Computed properties of Nb4AlSiC2 (P-6m2)

This crystal was derived from Ti4AlSiC2 (P-6m2) by replacing Ti by Nb.

How was it computed?
Structure relaxed by r2SCAN in our DFT code. Relaxed separately: PBEsol (our DFT code).

Computing times, on virtual CPUs of a shared AMD EPYC server
Method | k-points | One run
r2SCAN (our DFT code) | 15×15×3 | 70 s on 1 CPU
PBEsol (our DFT code) | 15×15×3 | 40 s on 1 CPU
rSCAN (GPAW) | 15×15×3 | not given
HSE06 (our DFT code) | 12×12×3 | 51 s on 6 CPUs
HISS+SOC (our DFT code) | 12×12×3 | 3.5 min on 16 CPUs
PBEsol+DMFT (w2dynamics) | 16×16×4 | not given
One run is the wall time to compute the 8-atom cell from scratch, at fixed geometry with those k-points, plus any analysis of its bands, orbitals and charges, which differs between methods. DMFT's k-points and times are for primitive cells, which can have fewer atoms, and one run covers its bands and all the iterations of its loop.

The formation energy's elemental references include diamond-cubic C. The resistivity is only the part that phonons cause in a perfect, ordered crystal, by the Boltzmann equation with harmonic phonons and no thermal expansion. In tests, half of 74 compounds measured 1.1 to 2 times r2SCAN's value, or 1.2 to 2.1 times PBEsol's, in part from their defects. A quarter measured more, carbides often several times as much, and a few about a third less than was computed. The mean over directions is the inverse of the mean conductivity, and is near a polycrystal's value.

Where are the atoms?
The crystal is hexagonal (P-6m2). Its primitive cell in extended XYZ format, in Å:
8
Lattice="3.1636 0 0 -1.5818 2.7397 0 0 0 13.1446" pbc="T T T"
C 1.582 0.913 3.405
C 1.582 0.913 9.739
Al 0 0 0
Si 0 1.826 6.572
Nb 0 0 4.643
Nb 0 0 8.502
Nb 0 1.826 2.202
Nb 0 1.826 10.943

What does the calculation predict?
Property | Method and value
Formation energy (eV/atom) | r2SCAN gives −0.627, PBEsol gives −0.619
Volume per atom (Å³) | r2SCAN gives 14.24, PBEsol gives 13.98
Resistivity from phonons at 300 K (mean over directions), in μΩ cm | r2SCAN gives 18.1, PBEsol gives 15.2
Bulk modulus (GPa) | PBEsol gives 198

It has no band gap in r2SCAN, and the states at the Fermi level are mainly Nb d. It has none in HSE06 or HISS+SOC either. Dynamical mean-field theory (PBEsol+DMFT in w2dynamics; U = 3 eV and J = 0.48 eV on Nb d) describes the paramagnet at 600 K. Such results depend on U and J. The paramagnet is a Fermi liquid. It has a mass enhancement of 1.1 and no large unscreened d moment.

What is known of its stability?
At 0 K, r2SCAN finds no imaginary vibration in a supercell of 400 atoms.